Mg2Ag2BiSb (Imma)

This crystal was built from MgAgBi (P4/nmm) by replacing 50% of the Bi by Sb in an ordered pattern.

Method
r2SCAN: meta-GGA DFT (our DFT code), gave the structure
PBEsol: plane-wave DFT (our DFT code), relaxed for itself
MACE-MPA-0: machine-learned potential, relaxed for itself

Computing times, on virtual CPUs of a shared AMD EPYC server
Method | k-points | One run
r2SCAN (our DFT code) | 6×6×6 | 2.3 min on 1 CPU
r2SCAN (VASP) | 6×6×6 | not given
PBEsol (our DFT code) | 6×6×6 | 73 s on 1 CPU
r2SCAN+D3(BJ) (our DFT code) | 6×6×6 | 1.7 min on 1 CPU
OFR2 (VASP) | 6×6×6 | not given
HISS (our DFT code) | 6×6×6 | 66 s on 12 CPUs
HSE06 (our DFT code) | 6×6×6 | 66 s on 12 CPUs
MACE-MPA-0 | n/a | under 1 s on 1 CPU
One run is the wall time to compute the 12-atom cell from scratch, at fixed geometry with those k-points, plus any analysis of its bands, orbitals and charges, which differs between methods.

A machine-learned potential finds that this structure, once disturbed, distorts and gains at least 5 meV per atom. The density of states is a broadened average over interpolated bands, and can be 20% or more from the value at the Fermi level itself.

Structure
The crystal is orthorhombic (Imma). Its primitive cell in POSCAR format:
Mg2Ag2BiSb
1.0
-4.4532 4.4532 0
-4.4709 -4.4709 0
4.462 0.0089 6.8997
Mg Ag Bi Sb
4 4 2 2
Direct
0.8889 0.8889 0.2777
0.4004 0.4004 0.3009
0.6111 0.1111 0.7223
0.0996 0.5996 0.6991
0.0022 0 0
0.4978 0.5 0
0.0022 0.5 0
0.4978 0 0
0.1036 0.1036 0.7073
0.3964 0.8964 0.2927
0.6123 0.6123 0.7247
0.8877 0.3877 0.2753

Properties
Formation energy (eV/atom): r2SCAN gives −0.176, PBEsol gives −0.181, MACE-MPA-0 gives −0.185
Volume per atom (Å³): r2SCAN gives 22.90, PBEsol gives 22.39, MACE-MPA-0 gives 23.19
Bulk modulus (GPa): MACE-MPA-0 gives 49
Density of states within 0.4 eV of E_F (states/eV per atom): r2SCAN gives 0.15, PBEsol gives 0.20

It has no band gap in r2SCAN. It has none in HISS or HSE06 either.

Stability
At 0 K, PBEsol finds no imaginary vibration at the zone centre.